Relaxed structures: TbPtC2

A uniaxial stress strained TbPtC2 along [100]. Positive strain is tensile. The atoms and the rest of the lattice relaxed, so that the only stress is the imposed one.

TbPtC2 (Amm2), -2% uniaxial strain along [100], spin-polarized, relaxed in PBEsol:
{"group": "Amm2", "cell": {"a": 3.521, "b": 4.711, "c": 6.433}, "sites": [["C", "4e", 0.5, 0.146, 0.3], ["Pt", "2b", 0.5, 0, 0.6106], ["Tb", "2a", 0, 0, 0.0004]]}

TbPtC2 (Amm2), -1% uniaxial strain along [100], spin-polarized, relaxed in PBEsol:
{"group": "Amm2", "cell": {"a": 3.557, "b": 4.702, "c": 6.431}, "sites": [["C", "4e", 0.5, 0.1461, 0.3001], ["Pt", "2b", 0.5, 0, 0.6107], ["Tb", "2a", 0, 0, 0.0001]]}

TbPtC2 (Amm2), +1% uniaxial strain along [100], spin-polarized, relaxed in PBEsol:
{"group": "Amm2", "cell": {"a": 3.629, "b": 4.683, "c": 6.431}, "sites": [["C", "4e", 0.5, 0.1465, 0.3004], ["Pt", "2b", 0.5, 0, 0.6108], ["Tb", "2a", 0, 0, 0.9996]]}

TbPtC2 (Amm2), +2% uniaxial strain along [100], spin-polarized, relaxed in PBEsol:
{"group": "Amm2", "cell": {"a": 3.665, "b": 4.672, "c": 6.433}, "sites": [["C", "4e", 0.5, 0.1467, 0.3005], ["Pt", "2b", 0.5, 0, 0.6108], ["Tb", "2a", 0, 0, 0.9992]]}

TbPtC2 (Amm2), +2% uniaxial strain along [100], other dimensions held, spin-polarized, relaxed in PBEsol:
{"group": "Amm2", "cell": {"a": 3.665, "b": 4.692, "c": 6.431}, "sites": [["C", "4e", 0.5, 0.1462, 0.3002], ["Pt", "2b", 0.5, 0, 0.6112], ["Tb", "2a", 0, 0, 0.9995]]}
